Relaxed structures: RuIr2CuAl4

In RuIr2CuAl4, every Ru atom was replaced by Mo, Ag or Pt. Each began in the structure of RuIr2CuAl4, and the atoms and the lattice relaxed within its symmetry.

RuIr2CuAl4 (P4mm), relaxed in r2SCAN:
{"group": "P4mm", "cell": {"a": 2.981, "c": 11.921}, "sites": [["Al", "1a", 0, 0, 0.2481], ["Al", "1a", 0, 0, 0.5039], ["Al", "1a", 0, 0, 0.754], ["Al", "1a", 0, 0, 0.9921], ["Cu", "1b", 0.5, 0.5, 0.6293], ["Ir", "1b", 0.5, 0.5, 0.1237], ["Ir", "1b", 0.5, 0.5, 0.3777], ["Ru", "1b", 0.5, 0.5, 0.8712]]}

RuIr2CuAl4 (P4mm), relaxed in PBEsol:
{"group": "P4mm", "cell": {"a": 2.976, "c": 11.909}, "sites": [["Al", "1a", 0, 0, 0.2482], ["Al", "1a", 0, 0, 0.5042], ["Al", "1a", 0, 0, 0.7536], ["Al", "1a", 0, 0, 0.9923], ["Cu", "1b", 0.5, 0.5, 0.6292], ["Ir", "1b", 0.5, 0.5, 0.1236], ["Ir", "1b", 0.5, 0.5, 0.3777], ["Ru", "1b", 0.5, 0.5, 0.8711]]}

RuIr2CuAl4 (P4mm), relaxed in r2SCAN+D3(BJ):
{"group": "P4mm", "cell": {"a": 2.968, "c": 11.848}, "sites": [["Al", "1a", 0, 0, 0.2484], ["Al", "1a", 0, 0, 0.5046], ["Al", "1a", 0, 0, 0.7532], ["Al", "1a", 0, 0, 0.992], ["Cu", "1b", 0.5, 0.5, 0.6291], ["Ir", "1b", 0.5, 0.5, 0.1237], ["Ir", "1b", 0.5, 0.5, 0.3782], ["Ru", "1b", 0.5, 0.5, 0.8709]]}

MoIr2CuAl4 (P4mm), spin-polarized, unstable to distortion according to a learned potential, relaxed in PBEsol:
{"group": "P4mm", "cell": {"a": 2.946, "c": 12.551}, "sites": [["Al", "1a", 0, 0, 0.0111], ["Al", "1a", 0, 0, 0.2542], ["Al", "1a", 0, 0, 0.4985], ["Al", "1a", 0, 0, 0.7343], ["Cu", "1b", 0.5, 0.5, 0.6189], ["Ir", "1b", 0.5, 0.5, 0.1326], ["Ir", "1b", 0.5, 0.5, 0.3777], ["Mo", "1b", 0.5, 0.5, 0.8727]]}

MoIr2CuAl4 (P4mm), spin-polarized, unstable to distortion according to a learned potential, relaxed in r2SCAN+D3(BJ):
{"group": "P4mm", "cell": {"a": 2.945, "c": 12.46}, "sites": [["Al", "1a", 0, 0, 0.0113], ["Al", "1a", 0, 0, 0.2544], ["Al", "1a", 0, 0, 0.4988], ["Al", "1a", 0, 0, 0.7336], ["Cu", "1b", 0.5, 0.5, 0.6183], ["Ir", "1b", 0.5, 0.5, 0.1329], ["Ir", "1b", 0.5, 0.5, 0.3779], ["Mo", "1b", 0.5, 0.5, 0.8727]]}

AgIr2CuAl4 (P4mm), relaxed in PBEsol:
{"group": "P4mm", "cell": {"a": 2.939, "c": 12.891}, "sites": [["Ag", "1b", 0.5, 0.5, 0.8685], ["Al", "1a", 0, 0, 0.0177], ["Al", "1a", 0, 0, 0.2583], ["Al", "1a", 0, 0, 0.4967], ["Al", "1a", 0, 0, 0.7273], ["Cu", "1b", 0.5, 0.5, 0.6146], ["Ir", "1b", 0.5, 0.5, 0.1366], ["Ir", "1b", 0.5, 0.5, 0.3803]]}

AgIr2CuAl4 (P4mm), relaxed in r2SCAN+D3(BJ):
{"group": "P4mm", "cell": {"a": 2.933, "c": 12.814}, "sites": [["Ag", "1b", 0.5, 0.5, 0.868], ["Al", "1a", 0, 0, 0.0179], ["Al", "1a", 0, 0, 0.2586], ["Al", "1a", 0, 0, 0.4971], ["Al", "1a", 0, 0, 0.7265], ["Cu", "1b", 0.5, 0.5, 0.6146], ["Ir", "1b", 0.5, 0.5, 0.1367], ["Ir", "1b", 0.5, 0.5, 0.3807]]}

PtIr2CuAl4 (P4mm), relaxed in PBEsol:
{"group": "P4mm", "cell": {"a": 3.001, "c": 11.965}, "sites": [["Al", "1a", 0, 0, 0.0018], ["Al", "1a", 0, 0, 0.2527], ["Al", "1a", 0, 0, 0.5025], ["Al", "1a", 0, 0, 0.7432], ["Cu", "1b", 0.5, 0.5, 0.6214], ["Ir", "1b", 0.5, 0.5, 0.1267], ["Ir", "1b", 0.5, 0.5, 0.3791], ["Pt", "1b", 0.5, 0.5, 0.8725]]}

PtIr2CuAl4 (P4mm), relaxed in r2SCAN+D3(BJ):
{"group": "P4mm", "cell": {"a": 2.989, "c": 11.929}, "sites": [["Al", "1a", 0, 0, 0.0016], ["Al", "1a", 0, 0, 0.2529], ["Al", "1a", 0, 0, 0.5031], ["Al", "1a", 0, 0, 0.7426], ["Cu", "1b", 0.5, 0.5, 0.6216], ["Ir", "1b", 0.5, 0.5, 0.1268], ["Ir", "1b", 0.5, 0.5, 0.3793], ["Pt", "1b", 0.5, 0.5, 0.8722]]}
